Relaxed structures: ScVO4

In ScVO4, one O atom in 24 was replaced by S or Se. All runs used one cell of 36 atoms, in which the atoms and the lattice relaxed.

S substituting for O in ScVO4 (I41/amd), 1 in 24, relaxed in HSE06:
36
Lattice="0 6.9675 0.01 6.7544 0 0 3.3772 3.4706 -9.2362" pbc="T T T"
V 6.754 7.119 -9.066
O 5.432 3.307 -8.728
O 8.077 3.307 -8.728
O 5.448 7.096 -8.014
O 8.06 7.096 -8.014
V 6.754 3.464 -7.668
Sc 3.377 7.049 -7.606
O 3.377 4.851 -7.293
O 3.377 9.162 -7.2
O 6.754 4.851 -6.704
O 6.754 9.19 -6.478
V 3.377 3.558 -6.203
Sc 6.754 6.99 -6.097
O 4.669 6.978 -5.7
O 8.84 6.978 -5.7
O 2.089 3.585 -5.091
O 4.666 3.585 -5.091
Sc 6.754 3.478 -4.59
V 3.377 7.014 -4.615
O 6.754 5.661 -4.229
O 6.754 8.268 -4.097
O 3.377 1.414 -3.694
O 3.377 5.694 -3.502
Sc 3.377 3.562 -3.202
V 6.754 6.914 -3.082
O 1.281 3.519 -2.684
O 5.473 3.519 -2.684
O 1.294 6.842 -1.986
O 5.46 6.842 -1.986
V 6.754 3.438 -1.557
Sc 3.377 6.625 -1.585
S 3.377 2.012 -1.055
O 3.377 4.757 -1.108
O 6.754 2.057 -0.609
O 6.754 4.701 -0.395
Sc 6.754 6.888 -0.028

S substituting for O in ScVO4 (I41/amd), 1 in 24, relaxed in PBEsol:
36
Lattice="0 6.9392 -0.0232 6.7531 0 0 3.3765 3.5006 -9.2053" pbc="T T T"
V 6.753 7.185 -9.07
O 5.418 3.325 -8.71
O 8.088 3.325 -8.71
O 5.437 7.155 -8.009
O 8.069 7.155 -8.009
V 6.753 3.504 -7.653
Sc 3.377 7.005 -7.636
O 3.377 4.849 -7.28
O 3.377 9.117 -7.209
O 6.753 4.908 -6.696
O 6.753 9.194 -6.482
V 3.377 3.544 -6.174
Sc 6.753 7.019 -6.116
O 4.681 6.969 -5.719
O 8.825 6.969 -5.719
O 2.076 3.562 -5.06
O 4.677 3.562 -5.06
Sc 6.753 3.46 -4.577
V 3.377 7.002 -4.637
O 6.753 5.62 -4.229
O 6.753 8.254 -4.152
O 3.377 1.411 -3.613
O 3.377 5.655 -3.552
Sc 3.377 3.548 -3.173
V 6.753 6.9 -3.106
O 1.292 3.488 -2.676
O 5.461 3.488 -2.676
O 1.304 6.853 -2.003
O 5.449 6.853 -2.003
Sc 3.377 6.618 -1.663
V 6.753 3.44 -1.549
O 3.377 4.741 -1.218
S 3.377 1.987 -0.994
O 6.753 2.089 -0.512
O 6.753 4.741 -0.433
Sc 6.753 6.89 -0.044

S substituting for O in ScVO4 (I41/amd), 1 in 24, relaxed in r2SCAN:
36
Lattice="0 6.954 -0.0092 6.7652 0 0 3.3826 3.4894 -9.272" pbc="T T T"
V 6.765 7.176 -9.121
O 5.431 3.312 -8.762
O 8.1 3.312 -8.762
O 5.451 7.15 -8.059
O 8.079 7.15 -8.059
V 6.765 3.49 -7.704
Sc 3.383 7.015 -7.678
O 3.383 4.846 -7.328
O 3.383 9.131 -7.241
O 6.765 4.892 -6.742
O 6.765 9.199 -6.516
V 3.383 3.544 -6.22
Sc 6.765 7.013 -6.145
O 4.685 6.967 -5.745
O 8.845 6.967 -5.745
O 2.085 3.567 -5.103
O 4.681 3.567 -5.103
V 3.383 7.003 -4.661
Sc 6.765 3.467 -4.612
O 6.765 5.636 -4.251
O 6.765 8.265 -4.154
O 3.383 1.404 -3.665
O 3.383 5.665 -3.56
Sc 3.383 3.546 -3.202
V 6.765 6.908 -3.115
O 1.29 3.503 -2.692
O 5.475 3.503 -2.692
O 1.302 6.854 -2.011
O 5.463 6.854 -2.011
Sc 3.383 6.631 -1.659
V 6.765 3.445 -1.562
O 3.383 4.758 -1.184
S 3.383 2.001 -1.005
O 6.765 2.086 -0.542
O 6.765 4.735 -0.427
Sc 6.765 6.897 -0.032

S substituting for O in ScVO4 (I41/amd), 1 in 24, relaxed in r2SCAN+rVV10:
36
Lattice="0 6.9188 0.0155 6.7492 0 0 3.3746 3.439 -9.2483" pbc="T T T"
V 6.749 7.124 -9.085
O 5.412 3.254 -8.735
O 8.086 3.254 -8.735
O 5.438 7.098 -8.021
O 8.061 7.098 -8.021
V 6.749 3.446 -7.687
Sc 3.375 6.981 -7.637
O 3.375 4.833 -7.284
O 3.375 9.078 -7.211
O 6.749 4.842 -6.708
O 6.749 9.122 -6.475
V 3.375 3.519 -6.199
Sc 6.749 6.953 -6.119
O 4.677 6.942 -5.71
O 8.821 6.942 -5.71
O 2.079 3.522 -5.082
O 4.67 3.522 -5.082
Sc 6.749 3.444 -4.605
V 3.375 6.959 -4.63
O 6.749 5.597 -4.239
O 6.749 8.224 -4.109
O 3.375 1.362 -3.606
O 3.375 5.607 -3.561
Sc 3.375 3.504 -3.175
V 6.749 6.859 -3.09
O 1.291 3.476 -2.676
O 5.458 3.476 -2.676
O 1.3 6.793 -1.987
O 5.449 6.793 -1.987
Sc 3.375 6.606 -1.67
V 6.749 3.406 -1.551
O 3.375 4.734 -1.19
S 3.375 1.979 -0.956
O 6.749 2.033 -0.56
O 6.749 4.687 -0.398
Sc 6.749 6.833 -0.013

Se substituting for O in ScVO4 (I41/amd), 1 in 24, relaxed in HSE06:
36
Lattice="0.0325 6.8581 0.0229 6.8627 0.0287 0.2279 3.1316 3.4145 -9.225" pbc="T T T"
Sc 3.318 3.4 -9.024
V 6.582 7.124 -8.937
O 5.424 10.125 -8.74
O 8.124 3.289 -8.294
O 5.2 6.974 -8.045
O 7.836 7.145 -7.779
Sc 3.093 6.89 -7.721
V 6.654 3.447 -7.55
O 3.287 4.738 -7.172
O 3.358 8.989 -7.121
O 6.588 4.795 -6.518
O 6.537 9.074 -6.35
V 3.199 3.442 -6.072
Sc 6.767 6.925 -5.877
O 2.039 6.889 -5.791
O 4.672 6.857 -5.462
O 1.807 3.417 -5.17
O 4.454 3.478 -4.864
Sc 6.566 3.464 -4.563
V 3.263 6.88 -4.591
O 6.824 5.581 -4.079
O 6.734 8.171 -3.968
O 3.07 5.526 -3.53
O 3.144 8.167 -3.508
Sc 3.51 3.497 -2.95
V 6.622 6.825 -2.928
O 5.721 3.526 -2.567
O 1.47 3.428 -2.345
O 5.163 6.698 -2.206
O 0.938 6.809 -1.85
Sc 2.977 6.584 -1.709
V 6.912 3.46 -1.282
O 3.489 4.761 -1.075
Se 3.957 1.899 -0.823
O 6.874 2.167 -0.153
O 6.837 4.746 -0.153

Se substituting for O in ScVO4 (I41/amd), 1 in 24, relaxed in PBEsol:
36
Lattice="0.0326 6.8203 0.0193 6.8494 0.0286 0.2133 3.1444 3.4005 -9.1986" pbc="T T T"
Sc 3.337 3.387 -8.998
V 6.619 7.093 -8.928
O 5.435 10.068 -8.756
O 8.157 3.267 -8.278
O 5.241 6.928 -7.992
O 7.888 7.13 -7.777
Sc 3.143 6.857 -7.666
V 6.662 3.437 -7.548
O 3.298 4.74 -7.147
O 3.394 8.932 -7.109
O 6.592 4.792 -6.507
O 6.527 9.016 -6.35
V 3.208 3.429 -6.048
Sc 6.732 6.891 -5.909
O 2.002 6.877 -5.769
O 4.644 6.822 -5.495
O 1.802 3.384 -5.138
O 4.471 3.467 -4.844
Sc 6.566 3.442 -4.556
V 3.24 6.856 -4.579
O 6.808 5.535 -4.101
O 6.694 8.147 -3.993
O 3.105 1.328 -3.488
O 3.032 5.482 -3.54
Sc 3.51 3.47 -2.942
V 6.592 6.789 -2.949
O 5.704 3.505 -2.563
O 1.487 3.389 -2.339
O 5.111 6.647 -2.233
O 0.921 6.789 -1.848
Sc 2.955 6.558 -1.721
V 6.905 3.438 -1.277
O 3.496 4.735 -1.116
Se 3.999 1.86 -0.805
O 6.853 4.74 -0.153
O 6.87 2.14 -0.135

Se substituting for O in ScVO4 (I41/amd), 1 in 24, relaxed in r2SCAN:
36
Lattice="0.0297 6.8523 0.0204 6.8577 0.0258 0.2014 3.1649 3.4136 -9.2617" pbc="T T T"
Sc 3.351 3.396 -9.069
V 6.627 7.133 -8.99
O 5.453 10.097 -8.795
O 8.171 3.267 -8.345
O 5.255 6.977 -8.045
O 7.898 7.167 -7.842
Sc 3.152 6.887 -7.729
V 6.687 3.444 -7.596
O 3.318 4.752 -7.205
O 3.403 8.974 -7.152
O 6.619 4.809 -6.569
O 6.556 9.062 -6.386
V 3.231 3.444 -6.1
Sc 6.753 6.919 -5.951
O 2.023 6.894 -5.812
O 4.664 6.847 -5.52
O 1.834 3.408 -5.175
O 4.49 3.482 -4.891
Sc 6.598 3.454 -4.577
V 3.256 6.88 -4.616
O 6.828 5.564 -4.127
O 6.722 8.176 -4.007
O 3.054 5.513 -3.566
O 3.146 8.176 -3.518
Sc 3.502 3.481 -2.986
V 6.614 6.815 -2.97
O 5.696 3.522 -2.587
O 1.461 3.415 -2.393
O 5.144 6.674 -2.236
O 0.941 6.81 -1.863
Sc 2.98 6.582 -1.734
V 6.906 3.451 -1.311
O 3.481 4.754 -1.118
Se 3.953 1.888 -0.815
O 6.882 2.149 -0.173
O 6.853 4.748 -0.178

Se substituting for O in ScVO4 (I41/amd), 1 in 24, relaxed in r2SCAN+rVV10:
36
Lattice="0.0286 6.8242 0.0195 6.8328 0.0248 0.1882 3.1703 3.4003 -9.248" pbc="T T T"
Sc 3.356 3.382 -9.06
V 6.618 7.11 -8.984
O 5.45 10.046 -8.791
O 8.163 3.242 -8.339
O 5.256 6.946 -8.022
O 7.894 7.153 -7.848
Sc 3.161 6.859 -7.718
V 6.68 3.431 -7.591
O 3.325 4.74 -7.198
O 3.415 8.933 -7.143
O 6.615 4.798 -6.568
O 6.543 9.025 -6.38
V 3.238 3.432 -6.094
Sc 6.733 6.891 -5.96
O 2.017 6.871 -5.808
O 4.656 6.817 -5.513
O 1.847 3.389 -5.161
O 4.495 3.471 -4.891
Sc 6.595 3.439 -4.567
V 3.246 6.853 -4.613
O 6.816 5.538 -4.129
O 6.7 8.151 -4.006
O 3.038 5.486 -3.571
O 3.137 8.146 -3.508
Sc 3.482 3.46 -2.994
V 6.592 6.787 -2.976
O 5.658 3.512 -2.588
O 1.441 3.397 -2.417
O 5.123 6.639 -2.236
O 0.941 6.788 -1.861
Sc 2.972 6.557 -1.74
V 6.874 3.434 -1.325
O 3.456 4.728 -1.136
Se 3.947 1.875 -0.807
O 6.86 2.134 -0.187
O 6.835 4.732 -0.194
